Relaxed structures: Sc3Cu2Zn

A uniaxial stress strained Sc3Cu2Zn along [110]. Positive strain is tensile. The atoms and the rest of the lattice relaxed, so that the only stress is the imposed one.

Sc3Cu2Zn (P4/mmm), relaxed in LDA (Quantum ESPRESSO):
{"group": "P4/mmm", "cell": {"a": 3.184, "c": 9.638}, "sites": [["Cu", "2h", 0.5, 0.5, 0.1658], ["Sc", "1a", 0, 0, 0], ["Sc", "2g", 0, 0, 0.3261], ["Zn", "1d", 0.5, 0.5, 0.5]]}

Sc3Cu2Zn (P4/mmm), relaxed in r2SCAN+D3(BJ)-ATM (our DFT code):
{"group": "P4/mmm", "cell": {"a": 3.233, "c": 9.872}, "sites": [["Cu", "2h", 0.5, 0.5, 0.166], ["Sc", "1a", 0, 0, 0], ["Sc", "2g", 0, 0, 0.3256], ["Zn", "1d", 0.5, 0.5, 0.5]]}

Sc3Cu2Zn (P4/mmm), relaxed in rMS-RPBEl (VASP):
{"group": "P4/mmm", "cell": {"a": 3.277, "c": 10.004}, "sites": [["Cu", "2h", 0.5, 0.5, 0.1657], ["Sc", "1a", 0, 0, 0], ["Sc", "2g", 0, 0, 0.3254], ["Zn", "1d", 0.5, 0.5, 0.5]]}

Sc3Cu2Zn (P4/mmm), relaxed in HSE06 (our DFT code):
{"group": "P4/mmm", "cell": {"a": 3.287, "c": 9.948}, "sites": [["Cu", "2h", 0.5, 0.5, 0.1648], ["Sc", "1a", 0, 0, 0], ["Sc", "2g", 0, 0, 0.3229], ["Zn", "1d", 0.5, 0.5, 0.5]]}

Sc3Cu2Zn (P4/mmm), -1% uniaxial strain along [110], relaxed in r2SCAN (our DFT code):
{"group": "Cmmm", "cell": {"a": 4.552, "b": 4.601, "c": 9.957}, "sites": [["Cu", "4l", 0, 0.5, 0.1658], ["Sc", "2a", 0, 0, 0], ["Sc", "4k", 0, 0, 0.3255], ["Zn", "2c", 0, 0.5, 0.5]]}

Sc3Cu2Zn (P4/mmm), -1% uniaxial strain along [110], relaxed in PBEsol (our DFT code):
{"group": "Cmmm", "cell": {"a": 4.512, "b": 4.56, "c": 9.879}, "sites": [["Cu", "4l", 0, 0.5, 0.1657], ["Sc", "2a", 0, 0, 0], ["Sc", "4k", 0, 0, 0.3255], ["Zn", "2c", 0, 0.5, 0.5]]}

Sc3Cu2Zn (P4/mmm), -1% uniaxial strain along [110], relaxed in r2SCAN+D3(BJ)-ATM (our DFT code):
{"group": "Cmmm", "cell": {"a": 4.527, "b": 4.576, "c": 9.919}, "sites": [["Cu", "4l", 0, 0.5, 0.1657], ["Sc", "2a", 0, 0, 0], ["Sc", "4k", 0, 0, 0.3256], ["Zn", "2c", 0, 0.5, 0.5]]}

Sc3Cu2Zn (P4/mmm), -1% uniaxial strain along [110], relaxed in rMS-RPBEl (VASP):
{"group": "Cmmm", "cell": {"a": 4.588, "b": 4.639, "c": 10.041}, "sites": [["Cu", "4l", 0, 0.5, 0.1657], ["Sc", "2a", 0, 0, 0], ["Sc", "4k", 0, 0, 0.3254], ["Zn", "2c", 0, 0.5, 0.5]]}

Sc3Cu2Zn (P4/mmm), -1% uniaxial strain along [110], relaxed in HSE06 (our DFT code):
{"group": "Cmmm", "cell": {"a": 4.602, "b": 4.654, "c": 9.991}, "sites": [["Cu", "4l", 0, 0.5, 0.1646], ["Sc", "2a", 0, 0, 0], ["Sc", "4k", 0, 0, 0.3223], ["Zn", "2c", 0, 0.5, 0.5]]}

Sc3Cu2Zn (P4/mmm), -0.5% uniaxial strain along [110], relaxed in r2SCAN (our DFT code):
{"group": "Cmmm", "cell": {"a": 4.575, "b": 4.599, "c": 9.934}, "sites": [["Cu", "4l", 0, 0.5, 0.1659], ["Sc", "2a", 0, 0, 0], ["Sc", "4k", 0, 0, 0.3256], ["Zn", "2c", 0, 0.5, 0.5]]}

Sc3Cu2Zn (P4/mmm), -0.5% uniaxial strain along [110], relaxed in PBEsol (our DFT code):
{"group": "Cmmm", "cell": {"a": 4.534, "b": 4.559, "c": 9.855}, "sites": [["Cu", "4l", 0, 0.5, 0.1658], ["Sc", "2a", 0, 0, 0], ["Sc", "4k", 0, 0, 0.3255], ["Zn", "2c", 0, 0.5, 0.5]]}

Sc3Cu2Zn (P4/mmm), -0.5% uniaxial strain along [110], relaxed in r2SCAN+D3(BJ)-ATM (our DFT code):
{"group": "Cmmm", "cell": {"a": 4.55, "b": 4.574, "c": 9.896}, "sites": [["Cu", "4l", 0, 0.5, 0.1659], ["Sc", "2a", 0, 0, 0], ["Sc", "4k", 0, 0, 0.3256], ["Zn", "2c", 0, 0.5, 0.5]]}

Sc3Cu2Zn (P4/mmm), -0.5% uniaxial strain along [110], relaxed in rMS-RPBEl (VASP):
{"group": "Cmmm", "cell": {"a": 4.611, "b": 4.636, "c": 10.027}, "sites": [["Cu", "4l", 0, 0.5, 0.1657], ["Sc", "2a", 0, 0, 0], ["Sc", "4k", 0, 0, 0.3254], ["Zn", "2c", 0, 0.5, 0.5]]}

Sc3Cu2Zn (P4/mmm), -0.5% uniaxial strain along [110], relaxed in HSE06 (our DFT code):
{"group": "Cmmm", "cell": {"a": 4.625, "b": 4.652, "c": 9.967}, "sites": [["Cu", "4l", 0, 0.5, 0.1647], ["Sc", "2a", 0, 0, 0], ["Sc", "4k", 0, 0, 0.3226], ["Zn", "2c", 0, 0.5, 0.5]]}

Sc3Cu2Zn (P4/mmm), +0.5% uniaxial strain along [110], relaxed in r2SCAN (our DFT code):
{"group": "Cmmm", "cell": {"a": 4.597, "b": 4.621, "c": 9.885}, "sites": [["Cu", "4l", 0, 0.5, 0.1661], ["Sc", "2a", 0, 0, 0], ["Sc", "4k", 0, 0, 0.3256], ["Zn", "2c", 0, 0.5, 0.5]]}

Sc3Cu2Zn (P4/mmm), +0.5% uniaxial strain along [110], relaxed in PBEsol (our DFT code):
{"group": "Cmmm", "cell": {"a": 4.556, "b": 4.58, "c": 9.804}, "sites": [["Cu", "4l", 0, 0.5, 0.166], ["Sc", "2a", 0, 0, 0], ["Sc", "4k", 0, 0, 0.3256], ["Zn", "2c", 0, 0.5, 0.5]]}

Sc3Cu2Zn (P4/mmm), +0.5% uniaxial strain along [110], relaxed in r2SCAN+D3(BJ)-ATM (our DFT code):
{"group": "Cmmm", "cell": {"a": 4.572, "b": 4.595, "c": 9.848}, "sites": [["Cu", "4l", 0, 0.5, 0.1661], ["Sc", "2a", 0, 0, 0], ["Sc", "4k", 0, 0, 0.3257], ["Zn", "2c", 0, 0.5, 0.5]]}

Sc3Cu2Zn (P4/mmm), +0.5% uniaxial strain along [110], relaxed in rMS-RPBEl (VASP):
{"group": "Cmmm", "cell": {"a": 4.634, "b": 4.657, "c": 9.982}, "sites": [["Cu", "4l", 0, 0.5, 0.1657], ["Sc", "2a", 0, 0, 0], ["Sc", "4k", 0, 0, 0.3254], ["Zn", "2c", 0, 0.5, 0.5]]}

Sc3Cu2Zn (P4/mmm), +0.5% uniaxial strain along [110], relaxed in HSE06 (our DFT code):
{"group": "Cmmm", "cell": {"a": 4.644, "b": 4.672, "c": 9.931}, "sites": [["Cu", "4l", 0, 0.5, 0.1649], ["Sc", "2a", 0, 0, 0], ["Sc", "4k", 0, 0, 0.3232], ["Zn", "2c", 0, 0.5, 0.5]]}

Sc3Cu2Zn (P4/mmm), +1% uniaxial strain along [110], relaxed in r2SCAN (our DFT code):
{"group": "Cmmm", "cell": {"a": 4.596, "b": 4.644, "c": 9.86}, "sites": [["Cu", "4l", 0, 0.5, 0.1662], ["Sc", "2a", 0, 0, 0], ["Sc", "4k", 0, 0, 0.3256], ["Zn", "2c", 0, 0.5, 0.5]]}

Sc3Cu2Zn (P4/mmm), +1% uniaxial strain along [110], relaxed in PBEsol (our DFT code):
{"group": "Cmmm", "cell": {"a": 4.556, "b": 4.603, "c": 9.778}, "sites": [["Cu", "4l", 0, 0.5, 0.1661], ["Sc", "2a", 0, 0, 0], ["Sc", "4k", 0, 0, 0.3257], ["Zn", "2c", 0, 0.5, 0.5]]}

Sc3Cu2Zn (P4/mmm), +1% uniaxial strain along [110], relaxed in LDA (Quantum ESPRESSO):
{"group": "Cmmm", "cell": {"a": 4.502, "b": 4.548, "c": 9.582}, "sites": [["Cu", "4l", 0, 0.5, 0.166], ["Sc", "2a", 0, 0, 0], ["Sc", "4k", 0, 0, 0.3262], ["Zn", "2c", 0, 0.5, 0.5]]}

Sc3Cu2Zn (P4/mmm), +1% uniaxial strain along [110], relaxed in r2SCAN+D3(BJ)-ATM (our DFT code):
{"group": "Cmmm", "cell": {"a": 4.571, "b": 4.618, "c": 9.823}, "sites": [["Cu", "4l", 0, 0.5, 0.1662], ["Sc", "2a", 0, 0, 0], ["Sc", "4k", 0, 0, 0.3257], ["Zn", "2c", 0, 0.5, 0.5]]}

Sc3Cu2Zn (P4/mmm), +1% uniaxial strain along [110], relaxed in rMS-RPBEl (VASP):
{"group": "Cmmm", "cell": {"a": 4.634, "b": 4.68, "c": 9.957}, "sites": [["Cu", "4l", 0, 0.5, 0.1658], ["Sc", "2a", 0, 0, 0], ["Sc", "4k", 0, 0, 0.3254], ["Zn", "2c", 0, 0.5, 0.5]]}

Sc3Cu2Zn (P4/mmm), +1% uniaxial strain along [110], relaxed in HSE06 (our DFT code):
{"group": "Cmmm", "cell": {"a": 4.641, "b": 4.695, "c": 9.908}, "sites": [["Cu", "4l", 0, 0.5, 0.1651], ["Sc", "2a", 0, 0, 0], ["Sc", "4k", 0, 0, 0.3236], ["Zn", "2c", 0, 0.5, 0.5]]}

Sc3Cu2Zn (P4/mmm), +1% uniaxial strain along [110], other dimensions held, relaxed in r2SCAN (our DFT code):
{"group": "Cmmm", "cell": {"a": 4.598, "b": 4.644, "c": 9.909}, "sites": [["Cu", "4l", 0, 0.5, 0.1661], ["Sc", "2a", 0, 0, 0], ["Sc", "4k", 0, 0, 0.3255], ["Zn", "2c", 0, 0.5, 0.5]]}

Sc3Cu2Zn (P4/mmm), +1% uniaxial strain along [110], other dimensions held, relaxed in PBEsol (our DFT code):
{"group": "Cmmm", "cell": {"a": 4.557, "b": 4.603, "c": 9.83}, "sites": [["Cu", "4l", 0, 0.5, 0.166], ["Sc", "2a", 0, 0, 0], ["Sc", "4k", 0, 0, 0.3255], ["Zn", "2c", 0, 0.5, 0.5]]}

Sc3Cu2Zn (P4/mmm), +1% uniaxial strain along [110], other dimensions held, relaxed in r2SCAN+D3(BJ)-ATM (our DFT code):
{"group": "Cmmm", "cell": {"a": 4.573, "b": 4.618, "c": 9.872}, "sites": [["Cu", "4l", 0, 0.5, 0.1661], ["Sc", "2a", 0, 0, 0], ["Sc", "4k", 0, 0, 0.3256], ["Zn", "2c", 0, 0.5, 0.5]]}

Sc3Cu2Zn (P4/mmm), +1% uniaxial strain along [110], other dimensions held, relaxed in rMS-RPBEl (VASP):
{"group": "Cmmm", "cell": {"a": 4.634, "b": 4.68, "c": 10.01}, "sites": [["Cu", "4l", 0, 0.5, 0.1657], ["Sc", "2a", 0, 0, 0], ["Sc", "4k", 0, 0, 0.3253], ["Zn", "2c", 0, 0.5, 0.5]]}

Sc3Cu2Zn (P4/mmm), +1% uniaxial strain along [110], other dimensions held, relaxed in HSE06 (our DFT code):
{"group": "Cmmm", "cell": {"a": 4.648, "b": 4.695, "c": 9.948}, "sites": [["Cu", "4l", 0, 0.5, 0.1649], ["Sc", "2a", 0, 0, 0], ["Sc", "4k", 0, 0, 0.3231], ["Zn", "2c", 0, 0.5, 0.5]]}
